Relaxed structures: VCdBr4

In VCdBr4, every Cd atom was replaced by Zn or Hg. Each began in the structure of VCdBr4, and the atoms and the lattice relaxed within its symmetry.

VCdBr4 (C2/m), spin-polarized, relaxed in rVV10 (our DFT code):
{"group": "C2/m", "cell": {"a": 13.966, "b": 3.936, "c": 6.922, "beta": 119.33}, "sites": [["Br", "4i", 0.1227, 0, 0.7717], ["Br", "4i", 0.1258, 0.5, 0.3112], ["Cd", "2a", 0, 0, 0], ["V", "2d", 0, 0.5, 0.5]]}

VCdBr4 (C2/m), spin-polarized, relaxed in HSE06+D3(BJ) (our DFT code):
{"group": "C2/m", "cell": {"a": 13.858, "b": 3.859, "c": 6.73, "beta": 118.93}, "sites": [["Br", "4i", 0.1227, 0, 0.7754], ["Br", "4i", 0.1254, 0.5, 0.3062], ["Cd", "2a", 0, 0, 0], ["V", "2d", 0, 0.5, 0.5]]}

VCdBr4 (C2/m), spin-polarized, relaxed in LDA (CP2K):
{"group": "C2/m", "cell": {"a": 13.604, "b": 3.822, "c": 6.754, "beta": 119.1}, "sites": [["Br", "4i", 0.1212, 0, 0.7673], ["Br", "4i", 0.1257, 0.5, 0.3135], ["Cd", "2a", 0, 0, 0], ["V", "2d", 0, 0.5, 0.5]]}

VZnBr4 (C2/m), spin-polarized, not the ground state, relaxed in rVV10 (our DFT code):
{"group": "C2/m", "cell": {"a": 13.832, "b": 3.828, "c": 6.647, "beta": 118.55}, "sites": [["Br", "4i", 0.1212, 0, 0.7852], ["Br", "4i", 0.1219, 0.5, 0.2923], ["V", "2d", 0, 0.5, 0.5], ["Zn", "2a", 0, 0, 0]]}

VZnBr4 (C2/m), spin-polarized, not the ground state, relaxed in HSE06+D3(BJ) (our DFT code):
{"group": "C2/m", "cell": {"a": 13.698, "b": 3.741, "c": 6.477, "beta": 118.15}, "sites": [["Br", "4i", 0.1213, 0, 0.7894], ["Br", "4i", 0.1214, 0.5, 0.2873], ["V", "2d", 0, 0.5, 0.5], ["Zn", "2a", 0, 0, 0]]}

VZnBr4 (C2/m), spin-polarized, not the ground state, relaxed in LDA (CP2K):
{"group": "C2/m", "cell": {"a": 13.526, "b": 3.706, "c": 6.438, "beta": 118.32}, "sites": [["Br", "4i", 0.1198, 0, 0.7838], ["Br", "4i", 0.1207, 0.5, 0.2912], ["V", "2d", 0, 0.5, 0.5], ["Zn", "2a", 0, 0, 0]]}

VHgBr4 (C2/m), spin-polarized, not the ground state, relaxed in rVV10 (our DFT code):
{"group": "C2/m", "cell": {"a": 13.807, "b": 3.921, "c": 7.253, "beta": 120.36}, "sites": [["Br", "4i", 0.125, 0, 0.7592], ["Br", "4i", 0.1256, 0.5, 0.328], ["Hg", "2a", 0, 0, 0], ["V", "2d", 0, 0.5, 0.5]]}

VHgBr4 (C2/m), spin-polarized, not the ground state, relaxed in HSE06+D3(BJ) (our DFT code):
{"group": "C2/m", "cell": {"a": 13.81, "b": 3.873, "c": 6.845, "beta": 119.43}, "sites": [["Br", "4i", 0.1236, 0, 0.771], ["Br", "4i", 0.1261, 0.5, 0.3124], ["Hg", "2a", 0, 0, 0], ["V", "2d", 0, 0.5, 0.5]]}

VHgBr4 (C2/m), spin-polarized, not the ground state, relaxed in LDA (CP2K):
{"group": "C2/m", "cell": {"a": 13.47, "b": 3.789, "c": 7.059, "beta": 119.72}, "sites": [["Br", "4i", 0.1222, 0, 0.7561], ["Br", "4i", 0.1249, 0.5, 0.3271], ["Hg", "2a", 0, 0, 0], ["V", "2d", 0, 0.5, 0.5]]}

VZnBr4 (C2/m), held on the lattice of VCdBr4, spin-polarized, relaxed in r2SCAN+D3(BJ) (our DFT code):
{"group": "C2/m", "cell": {"a": 14.135, "b": 3.884, "c": 6.786, "beta": 118.47}, "sites": [["Br", "4i", 0.1142, 0.5, 0.2808], ["Br", "4i", 0.1142, 0, 0.7814], ["V", "2d", 0, 0.5, 0.5], ["Zn", "2a", 0, 0, 0]]}

VZnBr4 (C2/m), held on the lattice of VCdBr4, spin-polarized, relaxed in rVV10 (our DFT code):
{"group": "C2/m", "cell": {"a": 13.967, "b": 3.937, "c": 6.922, "beta": 119.33}, "sites": [["Br", "4i", 0.1175, 0.5, 0.289], ["Br", "4i", 0.1178, 0, 0.7789], ["V", "2d", 0, 0.5, 0.5], ["Zn", "2a", 0, 0, 0]]}

VZnBr4 (C2/m), held on the lattice of VCdBr4, spin-polarized, relaxed in HSE06+D3(BJ) (our DFT code):
{"group": "C2/m", "cell": {"a": 13.864, "b": 3.859, "c": 6.73, "beta": 118.94}, "sites": [["Br", "4i", 0.1172, 0.5, 0.2834], ["Br", "4i", 0.1172, 0, 0.7851], ["V", "2d", 0, 0.5, 0.5], ["Zn", "2a", 0, 0, 0]]}

VZnBr4 (C2/m), held on the lattice of VCdBr4, spin-polarized, relaxed in LDA (CP2K):
{"group": "C2/m", "cell": {"a": 13.603, "b": 3.822, "c": 6.754, "beta": 119.1}, "sites": [["Br", "4i", 0.1157, 0.5, 0.2866], ["Br", "4i", 0.1159, 0, 0.776], ["V", "2d", 0, 0.5, 0.5], ["Zn", "2a", 0, 0, 0]]}
